ZnAl2Se2S2 (P2)

This crystal was modelled from ZnAl2Se4 (P-42m) by replacing 50% of the Se by S in an ordered pattern.

We optimised the atoms and lattice with plane-wave r2SCAN in our DFT code, keeping the symmetry. We then ran the hybrid HSE06 (VASP) on the result. For comparison we relaxed it with PBEsol (our DFT code) and LDA+U (VASP; U = 7.5 eV on Zn d).

Computing times, on virtual CPUs of a shared Intel Xeon server
Method | k-points | One run
r2SCAN (our DFT code) | 5×5×5 | 1.8 min on 1 CPU
PBEsol (our DFT code) | 5×5×5 | 45 s on 1 CPU
LDA+U (VASP) | 5×5×5 | not given
r2SCAN+D3(BJ) (our DFT code) | 5×5×5 | 44 s on 1 CPU
MN15-L (VASP) | 5×5×5 | not given
DD-RSH-CAM (VASP) | 3×3×3 | not given
HSE06 (VASP) | 3×3×3 | not given
One run is the wall time to compute the 7-atom cell from scratch, at fixed geometry with those k-points, plus any analysis of its bands, orbitals and charges, which differs between methods. One run of DD-RSH-CAM (VASP) leaves out the run for its permittivity.

The formation energy's elemental references include the S8 molecule.

The crystal is monoclinic (P2). Its primitive cell in fractional coordinates:
a, b, c = 5.289, 5.329, 5.528 Å; α, β, γ = 91.33°, 90°, 90°
Al 0.4929 0 0.5
Al 0.009 0.5 0.5
Zn 0.009 0 0
S 0.2597 0.2523 0.2593
S 0.2597 0.7477 0.7407
Se 0.7348 0.7282 0.2369
Se 0.7348 0.2718 0.7631

Al has 2 S at 2.28 and 2 Se at 2.40 Å; Zn has 2 S at 2.35 and 2 Se at 2.45 Å.

At 0 K, r2SCAN finds no imaginary vibration at the zone centre. Its r2SCAN energy of mixing from ZnAl2Se4 and ZnAl2S4 in the P-42m structure is +6 meV/atom.

Property | r2SCAN | HSE06 | PBEsol | LDA+U
Band gap (eV) | 2.93 | 3.42 | 2.36 | 2.36
Formation energy (eV/atom) | −1.091 | n/a | −0.900 | n/a
Volume per atom (Å³) | 22.25 | n/a | 21.75 | 20.94
Mean static permittivity | 8.1 | n/a | 9.0 | n/a
Bulk modulus (GPa) | n/a | n/a | 52 | n/a
Harmonic-mean electron mass (m_e) | 0.284 | n/a | 0.279 | 0.442
Mean electronic permittivity | 5.23 | n/a | 6.04 | n/a

In r2SCAN the valence edge is mainly Se p.